Relaxed structures: NaLiH2S2

In NaLiH2S2, every H atom was replaced by K, Rb or Cs. Each began in the structure of NaLiH2S2, and the atoms and the lattice relaxed within its symmetry.

NaLiH2S2 (C2), relaxed in r2SCAN (VASP):
{"group": "C2", "cell": {"a": 5.753, "b": 5.737, "c": 6.655, "beta": 94.22}, "sites": [["H", "4c", 0.066, 0.4427, 0.2491], ["Li", "2b", 0, 0.0318, 0.5], ["Na", "2a", 0, 0.9875, 0], ["S", "4c", 0.233, 0.2806, 0.283]]}

NaLiH2S2 (C2), relaxed in MS-PBEl (VASP):
{"group": "C2", "cell": {"a": 5.889, "b": 5.944, "c": 6.756, "beta": 92.86}, "sites": [["H", "4c", 0.0706, 0.437, 0.2596], ["Li", "2b", 0, 0.0298, 0.5], ["Na", "2a", 0, 0.9994, 0], ["S", "4c", 0.2351, 0.2814, 0.284]]}

NaLiH2S2 (C2), relaxed in LDA (SIESTA):
{"group": "C2", "cell": {"a": 5.551, "b": 5.456, "c": 6.594, "beta": 97.72}, "sites": [["H", "4c", 0.045, 0.4529, 0.2246], ["Li", "2b", 0, 0.0431, 0.5], ["Na", "2a", 0, 0.956, 0], ["S", "4c", 0.227, 0.2804, 0.2801]]}

NaLiK2S2 (C2), unstable to distortion according to a learned potential, relaxed in r2SCAN (VASP):
{"group": "C2", "cell": {"a": 7.452, "b": 6.367, "c": 6.553, "beta": 97.86}, "sites": [["K", "4c", 0.1503, 0.4056, 0.7316], ["Li", "2b", 0, 0.8765, 0.5], ["Na", "2a", 0, 0.0694, 0], ["S", "4c", 0.2343, 0.8885, 0.7579]]}

NaLiK2S2 (C2), unstable to distortion according to a learned potential, relaxed in MS-PBEl (VASP):
{"group": "C2", "cell": {"a": 7.763, "b": 6.45, "c": 6.702, "beta": 96.4}, "sites": [["K", "4c", 0.1349, 0.4165, 0.7379], ["Li", "2b", 0, 0.8861, 0.5], ["Na", "2a", 0, 0.0182, 0], ["S", "4c", 0.227, 0.8985, 0.747]]}

NaLiK2S2 (C2), unstable to distortion according to a learned potential, relaxed in LDA (SIESTA):
{"group": "C2", "cell": {"a": 7.465, "b": 6.101, "c": 6.325, "beta": 96.96}, "sites": [["K", "4c", 0.1481, 0.4086, 0.7323], ["Li", "2b", 0, 0.875, 0.5], ["Na", "2a", 0, 0.0519, 0], ["S", "4c", 0.2437, 0.895, 0.754]]}

NaLiRb2S2 (C2), unstable to distortion according to a learned potential, relaxed in LDA (SIESTA):
{"group": "C2", "cell": {"a": 7.907, "b": 6.351, "c": 6.539, "beta": 95.26}, "sites": [["Li", "2b", 0, 0.9235, 0.5], ["Na", "2a", 0, 0.9187, 0], ["Rb", "4c", 0.1303, 0.4226, 0.7412], ["S", "4c", 0.2282, 0.9233, 0.74]]}

NaLiCs2S2 (C2/m), unstable to distortion according to a learned potential, relaxed in r2SCAN (VASP):
{"group": "C2/m", "cell": {"a": 8.259, "b": 7.07, "c": 7.022, "beta": 93.87}, "sites": [["Cs", "4i", 0.1249, 0.5, 0.7438], ["Li", "2c", 0, 0, 0.5], ["Na", "2a", 0, 0, 0], ["S", "4i", 0.2029, 0, 0.7335]]}

NaLiCs2S2 (C2/m), unstable to distortion according to a learned potential, relaxed in MS-PBEl (VASP):
{"group": "C2/m", "cell": {"a": 8.344, "b": 7.204, "c": 7.237, "beta": 92.97}, "sites": [["Cs", "4i", 0.1227, 0.5, 0.7405], ["Li", "2c", 0, 0, 0.5], ["Na", "2a", 0, 0, 0], ["S", "4i", 0.1959, 0, 0.7303]]}

NaLiCs2S2 (C2/m), unstable to distortion according to a learned potential, relaxed in LDA (SIESTA):
{"group": "C2/m", "cell": {"a": 8.126, "b": 6.747, "c": 6.693, "beta": 94.05}, "sites": [["Cs", "4i", 0.1267, 0.5, 0.7444], ["Li", "2c", 0, 0, 0.5], ["Na", "2a", 0, 0, 0], ["S", "4i", 0.2153, 0, 0.7359]]}
